Sc2BiSbS4 (C2)

Sc2BiSbS4 was derived from ScBiS2 (C2/c) by replacing 50% of the Bi by Sb in an ordered pattern.

Method
Structure relaxed by PBEsol in our DFT code. Relaxed separately: the hybrid HSE06 (our DFT code) and the machine-learned potential PET-OMAD-S.

Computing times, on virtual CPUs of a shared AMD EPYC server
Method | k-points | One run
PBEsol (our DFT code) | 10×6×10 | 2.7 min on 1 CPU
r2SCAN (our DFT code) | 10×6×10 | 2.5 min on 1 CPU
r2SCAN-L (VASP) | 10×6×10 | not given
HSE06 (our DFT code) | 8×5×8 | 73 s on 8 CPUs
HSEsol (our DFT code) | 8×5×8 | 77 s on 8 CPUs
PET-OMAD-S | n/a | under 1 s on 1 CPU
One run is the wall time to compute the 8-atom cell from scratch, at fixed geometry with those k-points, plus any analysis of its bands, orbitals and charges, which differs between methods.

A machine-learned potential finds that this structure, once disturbed, distorts and gains at least 23 meV per atom. PBEsol: This metal's shear constants change too much with the k-mesh or smearing to give. The formation energy's elemental references include the S8 molecule. HSE06 tends to make a metal's bands too wide and its moments too large, so a GGA is often nearer to measurement. The density of states is a broadened average over interpolated bands, and can be 20% or more from the value at the Fermi level itself.

Structure
The crystal is monoclinic (C2). Its primitive cell in POSCAR format:
Sc2BiSbS4
1.0
0 3.6104 0
-0.7856 0 6.2221
8.3409 -1.8052 0.0157
S Sc Sb Bi
4 2 1 1
Direct
0.4041 0.3027 0.3241
0.5839 0.6938 0.6711
0.0799 0.1973 0.6759
0.9129 0.8062 0.3289
0.4961 0.0014 0.5018
0.9943 0.4986 0.4982
0.1957 0.25 0
0.8332 0.75 0

Stability
At 0 K, PBEsol finds no imaginary vibration at the zone centre, though PET-OMAD-S finds it unstable, with imaginary vibration in a supercell of 32 atoms (down to 87i cm⁻¹).

Properties
Method | Formation energy (eV/atom) | Volume per atom (Å³) | Bulk modulus (GPa) | Density of states within 0.4 eV of E_F (states/eV per atom)
PBEsol | −1.253 | 23.43 | 66 | 0.16
HSE06 | −1.341 | 24.16 | n/a | 0.13
PET-OMAD-S | −1.250 | 23.36 | 63 | n/a

It has no band gap in PBEsol, and the states at the Fermi level are mainly Bi p and Sb p. It has none in HSE06 or HSEsol either.